Orthorhombic LiSnVO4 from first principles

The starting structure is Materials Project mp-850189.

Method
VASP relaxed the atoms and the lattice in PBE+U, with PBE PAW potentials (Li_sv, O, V_pv, Sn_d), a 520 eV cutoff, Gaussian smearing of 0.05 eV, U = 3.25 eV on V d and 5×5×5 k-points along the computed cell's own vectors. r2SCAN was run once at that geometry, with no U, from the same starting spins. The spins are collinear and spin–orbit coupling is left out, so no moment has an orbital part. An atom's moment is the part within a sphere round it, so the atoms' moments needn't add up to the cell's. In a test, such moments on V to Ni lay typically 0.2 to 0.4 μB from measured ordered moments. In a test, a search of spin orders like the one below ended with antiparallel spins for three in four known antiferromagnets, and with parallel ones for seven in eight ferromagnets.

Computing times, on virtual CPUs of a shared Intel Xeon server
Method | k-points | Work | Runs | Total CPU time
PBE+U (VASP) | 5×5×5 | 1 cell of 14 atoms, relaxed | 7 | 3.8 h
r2SCAN (VASP) | 5×5×5 | 1 cell of 14 atoms, fixed geometry | 1 | 27 min
A total includes any relaxation, mostly from another method's geometry, and further runs for band edges, spin states, other properties or references, whose cells and meshes can differ.

The PBE+U formation energy is against the pure elements, each relaxed by the same method but with no U on V. It includes the fitted corrections of Wang et al. (2021) that the Materials Project uses: −0.687 eV for each O and −1.700 eV for each V. In a test on known compounds, such values lay typically 0.05 eV per atom from measured enthalpies, and over 0.18 in one case of ten. It doesn't show whether the crystal is stable against other compounds.

Results
Net spin moment of the 14-atom cell: PBE+U gives 0.00 μB, r2SCAN gives 0.00 μB
Formation energy: PBE+U gives −2.335 eV/atom
Volume: PBE+U gives 12.03 Å³ per atom

In PBE+U the state given has antiparallel spins that cancel, and a gap at the computed k-points. Its spins started with sizes of 3 μB on V. The crystal was first relaxed from a start with parallel spins, and two other patterns of signs were then tried at that geometry. The lower lay 7 meV per atom of V below the first state, so it was relaxed in its turn and is the one given. The first had parallel spins, with a net moment of 4.00 μB for this cell. So small a difference leaves the true order open. The relaxation kept the symmetry of the atoms and their starting spins. Any distortions of under 0.02 Å were then averaged out.

Structure
The crystal is orthorhombic (Imma). Its 14-atom cell in fractional coordinates:
a, b, c = 6.221, 6.221, 6.221 Å; α, β, γ = 121.93°, 119.4°, 88.87°
Li 0.6242 0.8742 0.75
Li 0.3758 0.1258 0.25
O 0.76 0.2768 0.0167
O 0.76 0.7433 0.4833
O 0.24 0.2567 0.5167
O 0.24 0.7232 0.9833
O 0.7672 0.7364 0.0309
O 0.2055 0.7364 0.4691
O 0.2328 0.2636 0.9691
O 0.7945 0.2636 0.5309
V 0 0 0.5
V 0 0.5 0
Sn 0.5 0.5 0
Sn 0 0.5 0.5

Spin moments in μB, in the same order of atoms:
PBE+U: 0.00 0.00 0.02 −0.02 −0.02 0.02 0.00 0.00 0.00 0.00 1.89 −1.89 0.00 0.00
r2SCAN: 0.00 0.00 0.01 −0.01 −0.01 0.01 0.00 0.00 0.00 0.00 1.84 −1.84 0.00 0.00